Relaxed structures: BaGe2As2

In BaGe2As2, one As atom in 16 was replaced by Se or Te. All runs used one cell of 40 atoms, in which the atoms and the lattice relaxed.

BaGe2As2 (P42mc), relaxed in r2SCAN (our DFT code):
{"group": "P4_2mc", "cell": {"a": 7.86, "c": 8.707}, "sites": [["As", "8f", 0.2315, 0.247, 0.7553], ["Ba", "2a", 0, 0, 0.4985], ["Ba", "2c", 0, 0.5, 0.0238], ["Ge", "4e", 0.1634, 0.5, 0.6078], ["Ge", "4e", 0.3347, 0.5, 0.3674]]}

BaGe2As2 (P42mc), relaxed in PBEsol (our DFT code):
{"group": "P4_2mc", "cell": {"a": 7.785, "c": 8.623}, "sites": [["As", "8f", 0.2274, 0.2431, 0.7562], ["Ba", "2a", 0, 0, 0.0005], ["Ba", "2c", 0, 0.5, 0.0236], ["Ge", "4e", 0.1632, 0.5, 0.6072], ["Ge", "4e", 0.3342, 0.5, 0.3651]]}

BaGe2As2 (P42mc), relaxed in r2SCAN+rVV10 (our DFT code):
{"group": "P4_2mc", "cell": {"a": 7.819, "c": 8.656}, "sites": [["As", "8f", 0.254, 0.2694, 0.2554], ["Ba", "2b", 0.5, 0.5, 0.4999], ["Ba", "2c", 0, 0.5, 0.5236], ["Ge", "4d", 0, 0.1653, 0.867], ["Ge", "4d", 0, 0.3368, 0.1073]]}

Se substituting for As in BaGe2As2 (P42mc), 1 in 16, relaxed in r2SCAN (our DFT code):
40
Lattice="-7.8677 7.8709 0.0095 -7.8651 -7.8684 -0.0007 7.8615 0.0043 8.6727" pbc="T T T"
Ba -7.833 -3.936 0.206
Ba -7.929 3.958 0.234
Ge -11.804 -1.265 0.955
Ge -3.943 -1.299 0.957
Ge -3.958 1.235 0.978
Ge -11.8 1.274 0.959
As -5.934 -6.063 2.233
As -9.795 -1.819 2.212
As -5.943 -1.834 2.239
As -1.933 -1.817 2.218
As -9.795 1.812 2.225
As -5.962 1.832 2.201
As -1.946 1.822 2.207
As -5.948 6.052 2.209
Ge -5.211 -3.953 3.177
Ge -2.603 -3.941 3.19
Ge -5.255 3.942 3.188
Ge -2.636 3.936 3.183
Ba -7.871 0.018 4.314
Ba -0.023 -0.014 4.298
Ba 3.942 -0.062 4.489
Ba -3.947 0.004 4.535
Ge -6.624 -3.845 5.225
Ge -1.267 -3.924 5.28
Ge -6.59 3.944 5.291
Ge -1.31 3.933 5.294
As -1.83 -5.944 6.524
Se 1.869 1.981 6.524
As -6.079 -1.94 6.592
As -1.807 -1.925 6.551
As 1.814 -1.917 6.552
As -6.051 1.937 6.558
As -1.814 1.922 6.56
As -1.822 5.946 6.555
Ge -3.926 -2.586 7.52
Ge 3.929 -2.624 7.522
Ge -3.936 2.625 7.536
Ge 4.03 2.664 7.608
Ba -0.017 -7.856 8.648
Ba -0.003 -0.007 8.659

Se substituting for As in BaGe2As2 (P42mc), 1 in 16, relaxed in PBEsol (our DFT code):
40
Lattice="-7.795 7.7997 0.0117 -7.7893 -7.7941 0.0011 7.7851 0.003 8.5705" pbc="T T T"
Ba -7.782 -0.004 0.009
Ba -0.014 0.009 0
Ba -7.765 -3.898 0.21
Ba -7.858 3.923 0.238
Ge -11.694 -1.256 0.938
Ge -3.905 -1.293 0.94
Ge -11.69 1.265 0.941
Ge -3.926 1.224 0.961
As -5.905 -6.044 2.216
As -9.674 -1.76 2.199
As -5.917 -1.782 2.228
As -1.884 -1.759 2.205
As -9.676 1.755 2.212
As -5.937 1.784 2.191
As -1.904 1.765 2.196
As -5.923 6.035 2.198
Ge -5.155 -3.919 3.109
Ge -2.574 -3.905 3.119
Ge -5.203 3.908 3.126
Ge -2.612 3.902 3.114
Ba -7.796 0.017 4.292
Ba -0.019 -0.002 4.28
Ba 3.903 -0.061 4.442
Ba -3.911 0 4.49
Ge -1.258 -3.889 5.208
Ge -6.559 -3.807 5.151
Ge -6.527 3.908 5.221
Ge -1.304 3.897 5.223
As -1.776 -5.917 6.458
As -6.064 -1.897 6.534
As -1.752 -1.882 6.488
As 1.756 -1.878 6.49
As -6.034 1.894 6.495
As -1.769 1.878 6.494
Se 1.816 1.945 6.46
As -1.769 5.921 6.49
Ge -3.891 -2.562 7.405
Ge 3.892 -2.601 7.404
Ge -3.902 2.605 7.424
Ge 3.99 2.642 7.497

Se substituting for As in BaGe2As2 (P42mc), 1 in 16, relaxed in HSE06 (VASP):
40
Lattice="-7.8483 7.8502 0.0106 -7.8455 -7.8473 -0.0014 7.8418 0.0052 8.6438" pbc="T T T"
Ba -7.813 -3.926 0.209
Ba -7.91 3.951 0.243
Ge -3.933 -1.297 0.95
Ge -11.775 -1.264 0.951
Ge -3.951 1.234 0.972
Ge -11.771 1.272 0.954
As -5.921 -6.056 2.228
As -9.767 -1.806 2.208
As -5.931 -1.819 2.234
As -1.925 -1.803 2.213
As -9.768 1.799 2.221
As -5.952 1.82 2.198
As -1.94 1.807 2.202
As -5.936 6.045 2.207
Ge -5.194 -3.942 3.156
Ge -2.6 -3.93 3.172
Ge -5.238 3.931 3.172
Ge -2.631 3.925 3.165
Ba -7.852 0.018 4.303
Ba -0.026 -0.013 4.286
Ba 3.934 -0.062 4.472
Ba -3.937 0.004 4.522
Ge -6.603 -3.837 5.204
Ge -1.267 -3.915 5.262
Ge -6.573 3.934 5.272
Ge -1.307 3.922 5.275
As -1.818 -5.932 6.505
As -1.792 -1.916 6.533
As 1.798 -1.908 6.533
As -6.046 1.93 6.539
As -1.801 1.913 6.541
Se 1.862 1.984 6.506
As -1.806 5.934 6.537
As -6.074 -1.932 6.575
Ge -3.917 -2.58 7.489
Ge 3.92 -2.618 7.486
Ge -3.926 2.623 7.504
Ge 4.016 2.662 7.576
Ba -0.018 -7.833 8.622
Ba -0.005 -0.006 8.636

Te substituting for As in BaGe2As2 (P42mc), 1 in 16, relaxed in r2SCAN (our DFT code):
40
Lattice="-7.8987 7.8879 0.0159 -7.9084 -7.8976 -0.0066 7.8984 0.0173 8.6895" pbc="T T T"
Ba -8.006 -0.055 0.033
Ba -7.854 -3.965 0.208
Ba -7.995 3.969 0.27
Ge -11.85 -1.27 0.943
Ge -3.968 -1.285 0.939
Ge -11.86 1.282 0.963
Ge -3.934 1.253 0.999
As -5.964 -6.078 2.235
As -9.849 -1.861 2.21
As -5.968 -1.815 2.222
As -1.975 -1.834 2.215
As -5.966 1.832 2.194
As -5.949 6.054 2.199
As -9.864 1.824 2.251
As -1.935 1.823 2.256
Ge -5.263 -3.944 3.156
Ge -2.65 -3.948 3.211
Ge -5.272 3.94 3.192
Ge -2.66 3.938 3.201
Ba -0.032 -0.103 4.271
Ba -7.89 0.024 4.322
Ba -3.91 7.784 4.477
Ba -3.956 0.022 4.55
Ge -6.701 -3.776 5.181
Ge -1.266 -3.933 5.282
Ge -6.606 3.951 5.303
Ge -1.343 3.975 5.314
As -1.788 -5.949 6.542
As -6.103 -1.927 6.607
As -1.815 -1.931 6.551
As 1.814 -1.926 6.563
As -6.069 1.945 6.573
As -1.817 1.944 6.574
Te 1.847 1.914 6.551
As -1.839 5.981 6.586
Ge -3.936 -2.582 7.524
Ge 3.935 -2.615 7.531
Ge -3.947 2.644 7.543
Ge 4.144 2.707 7.661
Ba -7.912 0.016 8.679

Te substituting for As in BaGe2As2 (P42mc), 1 in 16, relaxed in PBEsol (our DFT code):
40
Lattice="-7.8232 7.8115 0.0164 -7.8328 -7.8211 -0.0037 7.8209 0.0159 8.5921" pbc="T T T"
Ba -0.007 0.012 0.005
Ba -7.92 -0.049 0.053
Ba -7.78 -3.927 0.209
Ba -7.921 3.934 0.266
Ge -11.735 -1.26 0.932
Ge -3.933 -1.279 0.921
Ge -11.746 1.269 0.947
Ge -3.905 1.238 0.982
As -5.935 -6.058 2.223
As -9.723 -1.813 2.201
As -5.941 -1.768 2.212
As -1.928 -1.78 2.2
As -9.739 1.769 2.238
As -5.948 1.78 2.177
As -1.892 1.768 2.239
As -5.922 6.03 2.185
Ge -5.207 -3.911 3.097
Ge -5.228 3.901 3.134
Ge -2.638 3.897 3.143
Ge -2.618 -3.91 3.151
Ba -0.031 -0.095 4.248
Ba -7.818 0.016 4.296
Ba -3.874 7.71 4.431
Ba -3.922 0.019 4.5
Ge -6.637 -3.731 5.114
Ge -1.253 -3.897 5.218
Ge -6.544 3.913 5.24
Ge -1.331 3.934 5.25
As -1.74 -5.926 6.475
As -1.763 -1.885 6.491
As 1.759 -1.879 6.505
As -6.047 1.894 6.51
As -1.767 1.892 6.509
Te 1.804 1.881 6.487
As -1.786 5.954 6.522
As -6.083 -1.877 6.555
Ge -3.901 -2.553 7.418
Ge 3.897 -2.592 7.419
Ge -3.911 2.612 7.434
Ge 4.107 2.684 7.557

Te substituting for As in BaGe2As2 (P42mc), 1 in 16, relaxed in r2SCAN+rVV10 (our DFT code):
40
Lattice="-7.8583 7.8455 0.016 -7.8682 -7.8555 -0.005 7.8571 0.0166 8.633" pbc="T T T"
Ba -7.959 -0.053 0.047
Ba -7.817 -3.944 0.211
Ba -7.952 3.948 0.268
Ge -11.79 -1.263 0.933
Ge -3.948 -1.277 0.926
Ge -3.915 1.246 0.987
Ge -11.8 1.274 0.952
As -5.94 -6.053 2.226
As -9.791 -1.847 2.2
As -5.944 -1.8 2.209
As -1.959 -1.817 2.202
As -9.806 1.807 2.239
As -5.945 1.815 2.18
As -1.918 1.807 2.243
As -5.926 6.026 2.185
Ge -5.232 -3.924 3.133
Ge -2.638 -3.927 3.185
Ge -5.245 3.918 3.167
Ge -2.65 3.917 3.177
Ba -0.032 -0.101 4.257
Ba -7.851 0.02 4.307
Ba -3.937 0.02 4.52
Ba -3.89 7.745 4.452
Ge -6.668 -3.754 5.142
Ge -1.26 -3.914 5.242
Ge -6.574 3.928 5.263
Ge -1.336 3.952 5.275
As -1.777 -5.928 6.501
As -1.799 -1.915 6.513
As 1.797 -1.909 6.523
As -6.046 1.925 6.533
As -1.802 1.923 6.533
Te 1.833 1.9 6.514
As -1.822 5.956 6.547
As -6.081 -1.908 6.569
Ge -3.917 -2.568 7.47
Ge 3.914 -2.605 7.476
Ge -3.928 2.629 7.489
Ge 4.122 2.699 7.609
Ba -0.016 -7.829 8.626

Te substituting for As in BaGe2As2 (P42mc), 1 in 16, relaxed in HSE06 (VASP):
40
Lattice="-7.8776 7.8657 0.016 -7.8876 -7.8757 -0.0071 7.8776 0.0178 8.6609" pbc="T T T"
Ba -7.978 -0.054 0.037
Ba -7.831 -3.954 0.21
Ba -7.973 3.96 0.275
Ge -11.819 -1.268 0.938
Ge -3.958 -1.284 0.933
Ge -3.929 1.249 0.992
Ge -11.829 1.28 0.956
As -5.951 -6.07 2.231
As -9.82 -1.846 2.206
As -5.955 -1.804 2.219
As -1.967 -1.819 2.21
As -9.835 1.808 2.246
As -5.956 1.82 2.19
As -1.93 1.807 2.248
As -5.936 6.045 2.196
Ge -5.243 -3.935 3.14
Ge -2.642 -3.937 3.193
Ge -5.255 3.929 3.177
Ge -2.654 3.926 3.182
Ba -0.033 -0.097 4.259
Ba -7.871 0.023 4.309
Ba -3.946 0.022 4.537
Ba -3.9 7.765 4.464
Ge -6.681 -3.769 5.163
Ge -1.264 -3.922 5.265
Ge -6.588 3.941 5.286
Ge -1.339 3.962 5.293
As -1.774 -5.938 6.522
As -1.802 -1.922 6.534
As 1.798 -1.914 6.545
Te 1.835 1.911 6.533
As -6.097 -1.919 6.59
As -6.062 1.936 6.555
As -1.802 1.935 6.556
As -1.823 5.967 6.565
Ge -3.927 -2.578 7.493
Ge 3.924 -2.609 7.496
Ge -3.936 2.64 7.51
Ge 4.13 2.701 7.627
Ba -7.89 0.016 8.654
